Relaxed structures: TiMo4

Films of TiMo4 with (0001) faces were cut to different thicknesses. Each has the bulk's composition, and bare surfaces. Indices refer to the conventional cell of the ordered crystal (R-3m). On the cubic axes of the simpler crystal in which Ti and Mo aren't told apart, (0001) is of the type {111}. The in-plane lattice was held at the bulk's, and all atoms relaxed.

The (0001) surface of TiMo4 (R-3m), 4.5 Å film, relaxed in r2SCAN:
5
Lattice="4.444 0 0 -2.222 3.8486 0 0 0 16.5248" pbc="T T F"
Mo 0 0 6.712
Mo 2.222 1.283 7.448
Ti 0 2.566 8.262
Mo 0 0 9.076
Mo 2.222 1.283 9.812

The (0001) surface of TiMo4 (R-3m), 4.5 Å film, relaxed in PBEsol:
5
Lattice="4.4136 0 0 -2.2068 3.8223 0 0 0 16.5248" pbc="T T F"
Mo 0 0 6.718
Mo 2.207 1.274 7.447
Ti 0 2.548 8.262
Mo 0 0 9.078
Mo 2.207 1.274 9.807

The (0001) surface of TiMo4 (R-3m), 9.1 Å film, relaxed in r2SCAN:
10
Lattice="4.444 0 0 -2.222 3.8486 0 0 0 21.0523" pbc="T T F"
Mo 0 0 6.726
Mo 2.222 1.283 7.388
Ti 0 2.566 8.164
Mo 0 0 9.175
Mo 2.222 1.283 10.013
Mo 0 2.566 11.039
Mo 0 0 11.877
Ti 2.222 1.283 12.888
Mo 0 2.566 13.665
Mo 0 0 14.327

The (0001) surface of TiMo4 (R-3m), 9.1 Å film, relaxed in PBEsol:
10
Lattice="4.4136 0 0 -2.2068 3.8223 0 0 0 21.0523" pbc="T T F"
Mo 0 0 6.748
Mo 2.207 1.274 7.406
Ti 0 2.548 8.175
Mo 0 0 9.188
Mo 2.207 1.274 10.021
Mo 0 2.548 11.031
Mo 0 0 11.864
Ti 2.207 1.274 12.877
Mo 0 2.548 13.647
Mo 0 0 14.304

The (0001) surface of TiMo4 (R-3m), 13.6 Å film, relaxed in r2SCAN:
15
Lattice="4.444 0 0 -2.222 3.8486 0 0 0 25.5799" pbc="T T F"
Mo 0 0 6.701
Mo 2.222 1.283 7.364
Ti 0 2.566 8.145
Mo 0 0 9.159
Mo 2.222 1.283 9.99
Mo 0 2.566 11.022
Mo 0 0 11.864
Ti 2.222 1.283 12.79
Mo 0 2.566 13.716
Mo 0 0 14.558
Mo 2.222 1.283 15.59
Mo 0 2.566 16.421
Ti 0 0 17.435
Mo 2.222 1.283 18.216
Mo 0 2.566 18.879

The (0001) surface of TiMo4 (R-3m), 13.6 Å film, relaxed in PBEsol:
15
Lattice="4.4136 0 0 -2.2068 3.8223 0 0 0 25.5799" pbc="T T F"
Mo 0 0 6.745
Mo 2.207 1.274 7.402
Ti 0 2.548 8.178
Mo 0 0 9.19
Mo 2.207 1.274 10.018
Mo 0 2.548 11.026
Mo 0 0 11.874
Ti 2.207 1.274 12.79
Mo 0 2.548 13.706
Mo 0 0 14.554
Mo 2.207 1.274 15.562
Mo 0 2.548 16.39
Ti 0 0 17.402
Mo 2.207 1.274 18.178
Mo 0 2.548 18.835

The (0001) surface of TiMo4 (R-3m), 18.1 Å film, relaxed in r2SCAN:
20
Lattice="4.444 0 0 -2.222 3.8486 0 0 0 30.1074" pbc="T T F"
Mo 0 0 6.681
Mo 2.222 1.283 7.342
Ti 0 2.566 8.132
Mo 0 0 9.142
Mo 2.222 1.283 9.969
Mo 0 2.566 11
Mo 0 0 11.844
Ti 2.222 1.283 12.776
Mo 0 2.566 13.707
Mo 0 0 14.531
Mo 2.222 1.283 15.577
Mo 0 2.566 16.4
Ti 0 0 17.331
Mo 2.222 1.283 18.263
Mo 0 2.566 19.107
Mo 0 0 20.138
Mo 2.222 1.283 20.965
Ti 0 2.566 21.976
Mo 0 0 22.765
Mo 2.222 1.283 23.427

The (0001) surface of TiMo4 (R-3m), 18.1 Å film, relaxed in PBEsol:
20
Lattice="4.4136 0 0 -2.2068 3.8223 0 0 0 30.1074" pbc="T T F"
Mo 0 0 6.75
Mo 2.207 1.274 7.405
Ti 0 2.548 8.187
Mo 0 0 9.197
Mo 2.207 1.274 10.021
Mo 0 2.548 11.027
Mo 0 0 11.876
Ti 2.207 1.274 12.799
Mo 0 2.548 13.716
Mo 0 0 14.546
Mo 2.207 1.274 15.562
Mo 0 2.548 16.391
Ti 0 0 17.309
Mo 2.207 1.274 18.231
Mo 0 2.548 19.08
Mo 0 0 20.086
Mo 2.207 1.274 20.91
Ti 0 2.548 21.92
Mo 0 0 22.702
Mo 2.207 1.274 23.358
